Computed properties of ZrTe2Se (P21/m)

ZrTe2Se was derived from TiS3 (P21/m) by replacing 66.7% of the S by Te in an ordered pattern, then replacing Ti by Zr, then replacing S by Se.

How was it computed?
The geometry is from r2SCAN+D3(BJ) (500 eV cutoff) under symmetry constraints. Single-point runs followed with the hybrid HSE12s. Values from the hybrid HSE06+D3(BJ) and rVV10 follow a separate relaxation.

Computing times, on virtual CPUs of a shared Intel Xeon server
Method | k-points | One run
r2SCAN+D3(BJ) | 7×9×4 | 2.8 min on 1 CPU
rVV10 | 7×9×4 | 2 min on 1 CPU
r2SCAN+D3(BJ)-ATM | 7×9×4 | 79 s on 4 CPUs
HSE12s | 6×7×3 | 4.9 min on 4 CPUs
HSE06+D3(BJ) | 6×7×3 | 2.2 min on 4 CPUs
One run is the wall time to compute the 8-atom cell from scratch, at fixed geometry with those k-points, plus any analysis of its bands, orbitals and charges, which differs between methods.

HSE06+D3(BJ): In tests on layered crystals, this functional made a layer's own lattice about 1% too small, and put the layers about 3% too close. HSE06+D3(BJ) tends to make a metal's bands too wide and its moments too large, so a GGA is often nearer to measurement. HSE12s tends to make a metal's bands too wide and its moments too large, so a GGA is often nearer to measurement. HSE12s is a refit of the screened hybrid HSE06, with more exact exchange of half the range. The density of states is a broadened average over interpolated bands, and can be 20% or more from the value at the Fermi level itself. A review of the runs doubts the density of states from rVV10, as this method may have relaxed the cell to another structure than the given one.

Where are the atoms?
The crystal is monoclinic (P21/m). Its primitive cell in extended XYZ format, in Å:
8
Lattice="5.6602 0 -0.1146 0 3.8972 0 -1.5327 0 9.9923" pbc="T T T"
Se -0.812 2.923 8.128
Se 4.94 0.974 1.75
Te 2.264 2.923 8.448
Te 1.863 0.974 1.43
Te 3.45 2.923 4.369
Te 0.677 0.974 5.509
Zr 0.595 2.923 3.258
Zr 3.533 0.974 6.619

What is known of its stability?
At 0 K, r2SCAN+D3(BJ) finds no imaginary vibration at the zone centre.

What does the calculation predict?
Property | r2SCAN+D3(BJ) | HSE06+D3(BJ) | rVV10 | HSE12s
Formation energy (eV/atom) | −0.965 | −1.013 | −0.777 | n/a
Volume per atom (Å³) | 27.47 | 24.86 | 28.13 | n/a
Bulk modulus (GPa) | n/a | n/a | 38 | n/a
Density of states within 0.4 eV of E_F (states/eV per atom) | 0.20 | 0.17 | 0.28 | 0.16
Shear modulus (GPa) | n/a | n/a | 21 | n/a

It has no band gap in r2SCAN+D3(BJ). It has none in HSE12s or HSE06+D3(BJ) either.